Relaxed structures: PtSe2

The amount of Bi in a sheet of PtSe2 was varied, by putting it in place of one Pt atom in cells of 36, 21 and 12 atoms. In each cell the atoms and the in-plane lattice relaxed.

Bi substituting for Pt in a sheet of PtSe2, 8.33% Bi, relaxed in PBE (GPAW):
36
Lattice="11.2896 6.5181 0 -11.2896 6.5181 0 0 0 15.5597" pbc="T T F"
Se -2.116 1.222 6.325
Se 2.116 1.222 6.325
Se 0 10.593 6.325
Se -7.517 4.34 6.473
Se 7.517 4.34 6.473
Se -3.773 4.353 6.467
Se 0 4.356 6.473
Se 3.773 4.353 6.467
Se -5.633 7.609 6.467
Se -1.883 7.592 6.467
Se 1.883 7.592 6.467
Se 5.633 7.609 6.467
Bi 0 0 7.78
Pt -5.645 3.259 7.78
Pt -1.9 3.291 7.78
Pt 1.9 3.291 7.78
Pt 5.645 3.259 7.78
Pt -7.489 6.518 7.78
Pt -3.763 6.518 7.78
Pt 0 6.518 7.78
Pt 3.763 6.518 7.78
Pt 7.489 6.518 7.78
Pt -1.9 9.745 7.78
Pt 1.9 9.745 7.78
Se -3.772 2.178 9.086
Se 3.772 2.178 9.086
Se -5.633 5.427 9.093
Se -1.883 5.444 9.093
Se 1.883 5.444 9.093
Se 5.633 5.427 9.093
Se -3.773 8.683 9.093
Se 0 8.68 9.086
Se 3.773 8.683 9.093
Se 0 2.443 9.235
Se -9.174 5.297 9.235
Se 9.174 5.297 9.235

Bi substituting for Pt in a sheet of PtSe2, 14.3% Bi, relaxed in PBE (GPAW):
21
Lattice="7.5522 6.5404 0 -9.4402 3.2702 0 0 0 15.5597" pbc="T T F"
Se -2.119 1.223 6.327
Se -7.322 4.494 6.327
Se -1.887 7.364 6.327
Se -3.776 4.36 6.459
Se 0.006 4.361 6.472
Se 3.772 4.365 6.472
Se 1.886 7.625 6.472
Bi 0 0 7.78
Pt -5.634 3.269 7.775
Pt -1.902 3.297 7.775
Pt 1.904 3.296 7.784
Pt -3.792 6.515 7.775
Pt 0.014 6.514 7.784
Pt 3.746 6.541 7.784
Se -3.774 2.186 9.088
Se -5.66 5.445 9.088
Se -1.894 5.45 9.088
Se 1.888 5.45 9.101
Se -0.001 2.447 9.233
Se 5.434 5.316 9.233
Se 0.231 8.588 9.233

Bi substituting for Pt in a sheet of PtSe2, 25% Bi, relaxed in PBE (GPAW):
12
Lattice="7.6035 0 0 -3.8017 6.5848 0 0 0 15.5597" pbc="T T F"
Se 2.117 1.222 6.321
Se 5.486 1.222 6.321
Se 3.802 4.14 6.321
Se 0 4.39 6.488
Bi 0 0 7.78
Pt 3.802 0 7.78
Pt -1.901 3.292 7.78
Pt 1.901 3.292 7.78
Se 3.802 2.195 9.072
Se 0 2.444 9.239
Se -1.685 5.363 9.239
Se 1.685 5.363 9.239
